Relaxed structures: Au2Bi

In Au2Bi, every Bi atom was replaced by Na, As, Sb or Pb. Each began in the structure of Au2Bi, and the atoms and the lattice relaxed within its symmetry.

Au2Bi (Fd-3m), relaxed in r2SCAN (GPAW):
{"group": "Fd-3m", "origin": 2, "cell": {"a": 8.055}, "sites": [["Au", "16c", 0, 0, 0], ["Bi", "8b", 0.125, 0.125, 0.625]]}

Au2As (Fd-3m), unstable to distortion according to a learned potential, relaxed in PBEsol (VASP):
{"group": "Fd-3m", "origin": 2, "cell": {"a": 7.674}, "sites": [["As", "8b", 0.125, 0.125, 0.625], ["Au", "16c", 0, 0, 0]]}

Au2Sb (Fd-3m), unstable to distortion according to a learned potential, relaxed in PBEsol (VASP):
{"group": "Fd-3m", "origin": 2, "cell": {"a": 7.853}, "sites": [["Au", "16c", 0, 0, 0], ["Sb", "8b", 0.125, 0.125, 0.625]]}

Au2Pb (Fd-3m), relaxed in r2SCAN (GPAW):
{"group": "Fd-3m", "origin": 2, "cell": {"a": 8.068}, "sites": [["Au", "16c", 0, 0, 0], ["Pb", "8b", 0.125, 0.125, 0.625]]}

Au2Na (Fd-3m), held on the lattice of Au2Bi, relaxed in PBEsol (VASP):
{"group": "Fd-3m", "origin": 2, "cell": {"a": 7.942}, "sites": [["Au", "16c", 0, 0, 0], ["Na", "8b", 0.125, 0.125, 0.625]]}
